Cs2InBr2Cl3 (Fmm2)

Cs2InBr2Cl3 was derived from Cs2InCl5 (I4mm) by replacing 40% of the Cl by Br in an ordered pattern.

The geometry is from r2SCAN (VASP, 450 eV cutoff) under symmetry constraints. Values from the hybrid PBE0 (VASP) and PBEsol (VASP) follow a separate relaxation.

Computing times, on virtual CPUs of a shared Intel Xeon server
Method | k-points | One run
r2SCAN (VASP) | 5×5×5 | 6.4 min on 1 CPU
PBEsol (VASP) | 5×5×5 | 3 min on 1 CPU
TPSS (VASP) | 5×5×5 | 7.5 min on 1 CPU
PBE0 (VASP) | 2×2×2 | 97 s on 8 CPUs
One run is the wall time to compute the 8-atom cell from scratch, at fixed geometry with those k-points, plus any analysis of its bands, orbitals and charges, which differs between methods. Semilocal runs correct the energies, forces and stresses of PBE0 (VASP) for a coarse k-mesh, and a single run's time leaves them out.

The formation energy's elemental references include the Br2 molecule. PBE0 is a global hybrid on PBE. PBE0 typically makes a semiconductor's gap 0.5 eV too wide. A review of the runs doubts the volume per atom and band gap from PBE0 (VASP), as this method may have relaxed the cell to another structure than the given one.

data_Cs2InBr2Cl3
_symmetry_space_group_name_H-M 'Fmm2'
_symmetry_Int_Tables_number 42
_cell_length_a 10.973
_cell_length_b 11.155
_cell_length_c 10.112
_cell_angle_alpha 90
_cell_angle_beta 90
_cell_angle_gamma 90
loop_
_atom_site_label
_atom_site_fract_x
_atom_site_fract_y
_atom_site_fract_z
Cl1 0 0 0.973
Br1 0.2372 0 0.254
Cl2 0 0.2172 0.2669
In1 0 0 0.2103
Cs1 0.25 0.25 0.0011

In has 2 Br at 2.64 and 3 Cl at 2.40 to 2.49 Å.

At 0 K, PBEsol finds a vibration that is very soft or unstable. Its r2SCAN energy of mixing from Cs2InCl5 and Cs2InBr5 in the I4mm structure is +3 meV/atom.

Property | r2SCAN | PBE0 | PBEsol
Band gap (eV) | 3.55 | 5.40 | 3.01
Formation energy (eV/atom) | −1.799 | n/a | −1.586
Volume per atom (Å³) | 38.68 | 42.46 | 37.23
Bulk modulus (GPa) | 10 | n/a | 9
Harmonic-mean electron mass (m_e) | 0.611 | n/a | 0.548
Mean electronic permittivity | n/a | n/a | 2.84

In r2SCAN the gap is direct; the valence edge is mainly Br p and Cl p; the conduction edge is mainly In s and Cl p. The hybrid HSE06 in the program VASP has no result, as it relaxes the crystal to another structure.